Crystal record: KCuH2Te2 (Pm)

KCuH2Te2 was built from KNaH2S2 (Pm; itself made from NaHS by substitution) by replacing S by Te, then replacing Na by Cu.

We optimised the atoms and lattice with plane-wave PBE in GPAW, keeping the symmetry. We then ran the hybrid r2SCANh (VASP), LDA+U (VASP; U = 4 eV on Cu d) and SCAN (VASP) on the result.

Computing times, on virtual CPUs of a shared server
Method | k-points | One run
PBE (GPAW) | 6×5×4 | 93 s on 2 CPUs
LDA+U (VASP) | 6×5×4 | not given
SCAN (VASP) | 6×5×4 | not given
r2SCANh (VASP) | 3×3×2 | not given
One run is the wall time to compute the 6-atom cell from scratch, at fixed geometry with those k-points, plus any analysis of its bands, orbitals and charges, which differs between methods.

An atom moved by 2.2 Å as the cell relaxed, so its bonds may not be those that it was built with. The cell's proportions changed by 47% as it relaxed. Spin-orbit coupling is left out of the properties listed below, though the crystal holds Te.

The crystal is monoclinic (Pm). Its primitive cell in extended XYZ format, in Å:
6
Lattice="0 4.7326 -0.9188 4.7223 0 0 0 -0.0466 -7.4672" pbc="T T T"
H 0 2.607 -4.127
H 2.361 2.169 -6.285
Cu 0 4.217 -4.923
Te 0 1.714 -2.609
Te 2.361 3.833 -5.996
K 2.361 4.25 -2.136

Property | Method and value
Band gap (eV) | PBE gives 0.94, r2SCANh gives 1.83, LDA+U gives 0.96, SCAN gives 1.13
Formation energy (eV/atom) | PBE gives −0.174
Volume per atom (Å³) | PBE gives 27.85
Harmonic-mean electron mass (m_e) | PBE gives 0.283, LDA+U gives 0.251
Harmonic-mean hole mass (m_e) | PBE gives 0.48, LDA+U gives 0.46

In PBE the gap is direct; the valence edge is mainly Te p and Cu d. Local-orbital PBEsol in the program CP2K has no result, as it failed a test of convergence. Local-orbital BLYP in the program SIESTA has no result, as its relaxation didn't settle in 14 steps.